Relaxed structures: SiO2

Films of SiO2 with (100) faces were cut to different thicknesses. Each has the bulk's composition, and bare surfaces. The in-plane lattice was held at the bulk's, and all atoms relaxed.

The (100) surface of SiO2 (P41212), 10.1 Å film, relaxed in PBEsol:
24
Lattice="5.0313 0 0 0 7.0154 0 0 0 22.0462" pbc="T T F"
O 3.328 0.358 6.421
O 0.269 2.312 6.763
Si 3.856 1.542 7.227
O 2.88 2.957 7.312
Si 1.348 3.239 7.401
O 0.907 4.522 8.205
O 4.143 1.332 8.867
O 2.244 6.516 9.379
Si 1.145 5.367 9.606
Si 3.65 0.157 9.856
O 4.753 5.992 10.016
O 1.634 4.291 10.706
O 3.397 0.783 11.341
O 0.278 2.485 12.03
Si 1.381 3.664 12.19
Si 3.886 1.859 12.44
O 2.787 3.008 12.667
O 0.888 4.84 13.179
O 4.124 1.015 13.841
Si 3.683 6.747 14.646
O 2.152 6.465 14.734
Si 1.176 5.05 14.82
O 4.763 5.82 15.283
O 1.704 3.866 15.626
